Relaxed structures: CsLiTeCl6

In CsLiTeCl6, a fraction x of the Cl atoms was replaced by Br. Every composition used one cell of 9 atoms with 6 of these sites, and the atoms and the lattice relaxed.

CsLiTeCl6 (P312), relaxed in LDA (VASP):
{"group": "P312", "cell": {"a": 6.424, "c": 7.632}, "sites": [["Cl", "6l", 0.0062, 0.3678, 0.69], ["Cs", "1a", 0, 0, 0], ["Li", "1d", "1/3", "2/3", 0.5], ["Te", "1f", "2/3", "1/3", 0.5]]}

CsLiTeCl6 (P312), relaxed in PBEsol+D3 (SIESTA):
{"group": "P312", "cell": {"a": 6.518, "c": 7.63}, "sites": [["Cl", "6l", 0.0069, 0.3735, 0.6956], ["Cs", "1a", 0, 0, 0], ["Li", "1d", "1/3", "2/3", 0.5], ["Te", "1f", "2/3", "1/3", 0.5]]}

CsLiTeBrCl5 (P1), relaxed in PBEsol (our DFT code):
9
Lattice="6.5192 -0.0258 -0.2954 -3.2821 5.9021 0.1702 -0.3407 0.0298 7.7833" pbc="T T T"
Cs 2.932 5.866 -0.041
Cl 4.265 3.627 2.18
Cl 3.856 0.002 2.264
Cl 0.985 2.183 2.367
Te 3.116 1.962 3.751
Li -0.138 3.921 3.836
Cl 2.03 3.772 5.156
Cl -1.234 2.226 5.361
Br 2.293 0.038 5.462

CsLiTeBrCl5 (P1), relaxed in LDA (VASP):
9
Lattice="6.2781 -0.0316 -0.3619 -3.1665 5.7925 0.2053 -0.4139 0.0322 7.6533" pbc="T T T"
Cs 2.774 5.751 -0.075
Cl 4.048 3.577 2.09
Cl 0.833 2.153 2.308
Cl 0.495 5.754 2.354
Te 2.96 1.908 3.656
Li -0.176 3.877 3.784
Cl 1.948 3.742 5.044
Cl -1.133 2.174 5.277
Br -1.011 5.79 5.598

CsLiTeBr4Cl2 (C2), relaxed in LDA (VASP):
{"group": "C2", "cell": {"a": 6.568, "b": 11.682, "c": 7.835, "beta": 92.89}, "sites": [["Br", "4c", 0.1194, 0.4926, 0.2942], ["Br", "4c", 0.1669, 0.8181, 0.2956], ["Cl", "4c", 0.1633, 0.181, 0.3283], ["Cs", "2a", 0, 0.0265, 0], ["Li", "2b", 0, 0.3266, 0.5], ["Te", "2b", 0, 0.6635, 0.5]]}

CsLiTeBr5Cl (P1), relaxed in LDA (VASP):
9
Lattice="6.8358 0.0244 0.1795 -3.3969 5.7082 -0.1174 0.2055 -0.0362 7.9055" pbc="T T T"
Br -2.047 3.732 2.381
Br 1.17 5.654 2.418
Br 1.321 2.023 2.46
Te 3.511 1.906 4.031
Li 0.082 3.81 3.972
Cl -0.77 5.659 5.289
Br 2.12 3.586 5.639
Br 5.622 2.128 5.7
Cs -3.02 5.667 7.652

CsLiTeBr6 (P312), relaxed in LDA (VASP):
{"group": "P312", "cell": {"a": 6.769, "c": 8.033}, "sites": [["Br", "6l", 0.0077, 0.364, 0.6923], ["Cs", "1a", 0, 0, 0], ["Li", "1d", "1/3", "2/3", 0.5], ["Te", "1f", "2/3", "1/3", 0.5]]}

CsLiTeBr6 (P312), relaxed in PBEsol+D3 (SIESTA):
{"group": "P312", "cell": {"a": 6.796, "c": 8.175}, "sites": [["Br", "6l", 0.0084, 0.3626, 0.693], ["Cs", "1a", 0, 0, 0], ["Li", "1d", "1/3", "2/3", 0.5], ["Te", "1f", "2/3", "1/3", 0.5]]}
